Orthorhombic PtAg3Cu4 from first principles

This crystal was built from NiAg3Cu4 (Pmm2; itself made from Cu by substitution) by replacing Ni by Pt.

PBEsol: plane-wave DFT (VASP), gave the structure
PET-OMat-S: machine-learned potential, relaxed for itself

Computing times, on virtual CPUs of a shared Intel Xeon server
Method | k-points | One run
PBEsol (VASP) | 10×10×5 | 2.5 min on 2 CPUs
r2SCAN (VASP) | 10×10×5 | 3.9 min on 6 CPUs
PET-OMat-S | n/a | under 1 s on 1 CPU
One run is the wall time to compute the 8-atom cell from scratch, at fixed geometry with those k-points, plus any analysis of its bands, orbitals and charges, which differs between methods.

The density of states is a broadened average over interpolated bands, and can be 20% or more from the value at the Fermi level itself.

The crystal is orthorhombic (Pmm2). Its primitive cell in POSCAR format:
PtAg3Cu4
1.0
3.9289 0 0
0 3.8182 0
0 0 7.3863
Pt Cu Ag
1 4 3
Direct
0 0.5 0.7639
0 0 0.003
0.5 0.5 0.0045
0 0 0.5014
0.5 0 0.2349
0.5 0 0.7607
0.5 0.5 0.4921
0 0.5 0.2394

At 0 K, PET-OMat-S finds no imaginary vibration in a supercell of 32 atoms. In PBEsol it is unstable against its elements.

Property | PBEsol | PET-OMat-S
Formation energy (eV/atom) | 0.034 | 0.034
Volume per atom (Å³) | 13.85 | 14.55
Bulk modulus (GPa) | n/a | 127
Density of states at E_F (states/eV per atom) | 0.25 | n/a

It has no band gap in PBEsol.